Relaxed structures: Ti3Cu4In

In Ti3Cu4In, one In atom in 4 was replaced by Zn or Sn. All runs used one cell of 32 atoms, in which the atoms and the lattice relaxed.

Ti3Cu4In (P4/mmm), spin-polarized, relaxed in r2SCAN:
{"group": "P4/mmm", "cell": {"a": 4.236, "c": 6.553}, "sites": [["Cu", "4i", 0, 0.5, 0.2507], ["In", "1d", 0.5, 0.5, 0.5], ["Ti", "1a", 0, 0, 0], ["Ti", "1b", 0, 0, 0.5], ["Ti", "1c", 0.5, 0.5, 0]]}

Ti3Cu4In (P4/mmm), spin-polarized, relaxed in PBEsol:
{"group": "P4/mmm", "cell": {"a": 4.229, "c": 6.44}, "sites": [["Cu", "4i", 0, 0.5, 0.2468], ["In", "1d", 0.5, 0.5, 0.5], ["Ti", "1a", 0, 0, 0], ["Ti", "1b", 0, 0, 0.5], ["Ti", "1c", 0.5, 0.5, 0]]}

Zn substituting for In in Ti3Cu4In (P4/mmm), 1 in 4, spin-polarized, relaxed in r2SCAN:
{"group": "I4/mmm", "cell": {"a": 8.409, "c": 13.1}, "sites": [["Cu", "16n", 0, 0.2386, 0.3801], ["Cu", "16n", 0, 0.2495, 0.1243], ["In", "2a", 0, 0, 0], ["In", "4c", 0, 0.5, 0], ["Ti", "4d", 0, 0.5, 0.25], ["Ti", "4e", 0, 0, 0.2498], ["Ti", "8f", 0.25, 0.25, 0.25], ["Ti", "8h", 0.248, 0.248, 0.5], ["Zn", "2b", 0, 0, 0.5]]}

Zn substituting for In in Ti3Cu4In (P4/mmm), 1 in 4, spin-polarized, relaxed in PBEsol:
{"group": "I4/mmm", "cell": {"a": 8.396, "c": 12.875}, "sites": [["Cu", "16n", 0, 0.2383, 0.3784], ["Cu", "16n", 0, 0.2492, 0.1262], ["In", "2a", 0, 0, 0], ["In", "4c", 0, 0.5, 0], ["Ti", "4d", 0, 0.5, 0.25], ["Ti", "4e", 0, 0, 0.2498], ["Ti", "8f", 0.25, 0.25, 0.25], ["Ti", "8h", 0.2483, 0.2483, 0.5], ["Zn", "2b", 0, 0, 0.5]]}

Sn substituting for In in Ti3Cu4In (P4/mmm), 1 in 4, spin-polarized, relaxed in r2SCAN:
{"group": "I4/mmm", "cell": {"a": 8.458, "c": 13.16}, "sites": [["Cu", "16n", 0, 0.2497, 0.3751], ["Cu", "16n", 0, 0.2501, 0.1241], ["In", "2a", 0, 0, 0], ["In", "4c", 0, 0.5, 0], ["Sn", "2b", 0, 0, 0.5], ["Ti", "4d", 0, 0.5, 0.25], ["Ti", "4e", 0, 0, 0.2486], ["Ti", "8f", 0.25, 0.25, 0.25], ["Ti", "8h", 0.2496, 0.2496, 0.5]]}

Sn substituting for In in Ti3Cu4In (P4/mmm), 1 in 4, spin-polarized, relaxed in PBEsol:
{"group": "I4/mmm", "cell": {"a": 8.417, "c": 13.02}, "sites": [["Cu", "16n", 0, 0.2498, 0.3733], ["Cu", "16n", 0, 0.2502, 0.1258], ["In", "2a", 0, 0, 0], ["In", "4c", 0, 0.5, 0], ["Sn", "2b", 0, 0, 0.5], ["Ti", "4d", 0, 0.5, 0.25], ["Ti", "4e", 0, 0, 0.2484], ["Ti", "8f", 0.25, 0.25, 0.25], ["Ti", "8h", 0.2494, 0.2494, 0.5]]}
